Computed properties of Ta3S4 (P63/m)

This crystal was modelled from Nb3S4 (P63/m) by replacing Nb by Ta.

PBE: plane-wave DFT (VASP), gave the structure
SevenNet-l3i5: machine-learned potential, relaxed for itself

Computing times, on virtual CPUs of a shared server
Method | k-points | One run
PBE (VASP) | 4×4×9 | not given
r2SCAN (GPAW) | 4×4×9 | 8.8 min on 8 CPUs
SevenNet-l3i5 | n/a | 1.1 s on 1 CPU
One run is the wall time to compute the 14-atom cell from scratch, at fixed geometry with those k-points, plus any analysis of its bands, orbitals and charges, which differs between methods.

The density of states is a broadened average over interpolated bands, and can be 20% or more from the value at the Fermi level itself. The orbitals' densities at the program's own Fermi level add up to more than the PBE density of states. Two such values in three are over 10% too low, and some by half. The formation energy's elemental references include the S8 molecule.

Hexagonal, P63/m (No. 176), with a = 9.677 Å, c = 3.338 Å
S 6h (0.3473, 0.2862, 1/4), 2c (1/3, 2/3, 1/4)
Ta 6h (0.4858, 0.1127, 1/4)

At 0 K, SevenNet-l3i5 finds no imaginary vibration in a supercell of 56 atoms.

Property | PBE | SevenNet-l3i5
Formation energy (eV/atom) | −0.992 | −1.052
Volume per atom (Å³) | 19.34 | 19.22
Bulk modulus (GPa) | n/a | 92
Density of states within 0.4 eV of E_F (states/eV per atom) | 0.35 | n/a

It has no band gap in PBE, and the states at the Fermi level are mainly Ta d.